Orthorhombic EuZnAl from first principles

The starting structure is that of YAuAl (Pnma), with Y replaced by Eu, and Au replaced by Zn.

Method
VASP relaxed the atoms and the lattice in PBE+U, with PBE PAW potentials (Al, Zn, Eu), a 520 eV cutoff, Gaussian smearing of 0.1 eV, U = 6 eV on Eu f and 4×6×4 k-points along the computed cell's own vectors. The spins are collinear and spin–orbit coupling is left out, so no moment has an orbital part. An atom's moment is the part within a sphere round it, so the atoms' moments needn't add up to the cell's. In a test, a search of spin orders like the one below ended with antiparallel spins for three in four known antiferromagnets, and with parallel ones for seven in eight ferromagnets.

Computing times, on virtual CPUs of a shared Intel Xeon server
Method | k-points | Work | Runs | Total CPU time
PBE+U (VASP) | 4×6×4 | 1 cell of 12 atoms, relaxed | 7 | 22 h
A total includes any relaxation, mostly from another method's geometry, and further runs for band edges, spin states, other properties or references, whose cells and meshes can differ.

The PBE+U formation energy is against the pure elements, each relaxed by the same method, and has no fitted corrections. In a test on known compounds, such values lay typically 0.05 eV per atom from measured enthalpies, and over 0.18 in one case of ten. It doesn't show whether the crystal is stable against other compounds.

Structure
The crystal is orthorhombic (Pnma). Its 12-atom cell in extended XYZ format, in Å:
12
Lattice="7.7411 0 0 0 4.7065 0 0 0 7.7529" pbc="T T T"
Al 5.267 1.177 0.67
Al 1.397 1.177 3.206
Al 2.474 3.53 7.083
Al 6.344 3.53 4.547
Zn 6.297 1.177 3.191
Zn 2.427 1.177 0.686
Zn 1.444 3.53 4.562
Zn 5.314 3.53 7.067
Eu 3.915 1.177 5.395
Eu 0.045 1.177 6.234
Eu 3.826 3.53 2.358
Eu 7.697 3.53 1.519

Spin moments in μB, in the same order of atoms:
PBE+U: 0.00 0.00 0.00 0.00 0.00 0.00 0.00 0.00 6.75 6.75 6.75 6.75

Results
Net spin moment of the 12-atom cell: PBE+U gives 29.04 μB
Formation energy: PBE+U gives −0.282 eV/atom
Volume: PBE+U gives 23.54 Å³ per atom

In PBE+U the state given has parallel spins, and no gap or one of under 0.1 eV. Its spins started with sizes of 7 μB on Eu. The crystal was first relaxed from a start with parallel spins, and two other patterns of signs were then tried at that geometry. The first state is the one given. The nearest other had antiparallel spins that cancel, and lay 7 meV per atom of Eu above it. So small a difference leaves the true order open. The relaxation kept the symmetry of the atoms and their starting spins. Any distortions of under 0.02 Å were then averaged out.